Relaxed structures: Sr3PdAs4

In Sr3PdAs4, every Sr atom was replaced by Ca or Ba. Each began in the structure of Sr3PdAs4, and the atoms and the lattice relaxed within its symmetry.

Sr3PdAs4 (Immm), relaxed in BEEF-vdW (VASP):
{"group": "Immm", "cell": {"a": 4.805, "b": 5.937, "c": 15.845}, "sites": [["As", "8l", 0, 0.2863, 0.3793], ["Pd", "2c", 0, 0, 0.5], ["Sr", "2a", 0, 0, 0], ["Sr", "4j", 0, 0.5, 0.1899]]}

Ca3PdAs4 (Immm), relaxed in PBEsol (our DFT code):
{"group": "Immm", "cell": {"a": 4.399, "b": 5.719, "c": 14.948}, "sites": [["As", "8l", 0, 0.2841, 0.3763], ["Ca", "2a", 0, 0, 0], ["Ca", "4j", 0, 0.5, 0.1917], ["Pd", "2c", 0, 0, 0.5]]}

Ca3PdAs4 (Immm), relaxed in BEEF-vdW (VASP):
{"group": "Immm", "cell": {"a": 4.496, "b": 5.85, "c": 15.299}, "sites": [["As", "8l", 0, 0.2859, 0.3755], ["Ca", "2a", 0, 0, 0], ["Ca", "4j", 0, 0.5, 0.1899], ["Pd", "2c", 0, 0, 0.5]]}

Ca3PdAs4 (Immm), relaxed in HSE06 (our DFT code):
{"group": "Immm", "cell": {"a": 4.531, "b": 5.685, "c": 15.161}, "sites": [["As", "8l", 0, 0.283, 0.3766], ["Ca", "2a", 0, 0, 0], ["Ca", "4j", 0, 0.5, 0.1918], ["Pd", "2c", 0, 0, 0.5]]}

Ba3PdAs4 (Immm), relaxed in PBEsol (our DFT code):
{"group": "Immm", "cell": {"a": 5.054, "b": 5.77, "c": 16.133}, "sites": [["As", "8l", 0, 0.2823, 0.3837], ["Ba", "2a", 0, 0, 0], ["Ba", "4j", 0, 0.5, 0.1923], ["Pd", "2c", 0, 0, 0.5]]}

Ba3PdAs4 (Immm), relaxed in BEEF-vdW (VASP):
{"group": "Immm", "cell": {"a": 5.131, "b": 5.963, "c": 16.519}, "sites": [["As", "8l", 0, 0.2857, 0.3831], ["Ba", "2a", 0, 0, 0], ["Ba", "4j", 0, 0.5, 0.191], ["Pd", "2c", 0, 0, 0.5]]}

Ba3PdAs4 (Immm), relaxed in HSE06 (our DFT code):
{"group": "Immm", "cell": {"a": 5.129, "b": 5.793, "c": 16.404}, "sites": [["As", "8l", 0, 0.2827, 0.3843], ["Ba", "2a", 0, 0, 0], ["Ba", "4j", 0, 0.5, 0.1938], ["Pd", "2c", 0, 0, 0.5]]}

Ca3PdAs4 (Immm), held on the lattice of Sr3PdAs4, relaxed in r2SCAN (our DFT code):
{"group": "Immm", "cell": {"a": 4.784, "b": 5.825, "c": 15.656}, "sites": [["As", "8l", 0, 0.2834, 0.3778], ["Ca", "2a", 0, 0, 0], ["Ca", "4j", 0, 0.5, 0.1894], ["Pd", "2c", 0, 0, 0.5]]}

Ca3PdAs4 (Immm), held on the lattice of Sr3PdAs4, relaxed in PBEsol (our DFT code):
{"group": "Immm", "cell": {"a": 4.718, "b": 5.78, "c": 15.482}, "sites": [["As", "8l", 0, 0.2812, 0.3775], ["Ca", "2a", 0, 0, 0], ["Ca", "4j", 0, 0.5, 0.1902], ["Pd", "2c", 0, 0, 0.5]]}

Ca3PdAs4 (Immm), held on the lattice of Sr3PdAs4, relaxed in BEEF-vdW (VASP):
{"group": "Immm", "cell": {"a": 4.806, "b": 5.938, "c": 15.845}, "sites": [["As", "8l", 0, 0.284, 0.3767], ["Ca", "2a", 0, 0, 0], ["Ca", "4j", 0, 0.5, 0.1878], ["Pd", "2c", 0, 0, 0.5]]}

Ca3PdAs4 (Immm), held on the lattice of Sr3PdAs4, relaxed in HSE06 (our DFT code):
{"group": "Immm", "cell": {"a": 4.818, "b": 5.762, "c": 15.721}, "sites": [["As", "8l", 0, 0.2809, 0.378], ["Ca", "2a", 0, 0, 0], ["Ca", "4j", 0, 0.5, 0.1901], ["Pd", "2c", 0, 0, 0.5]]}
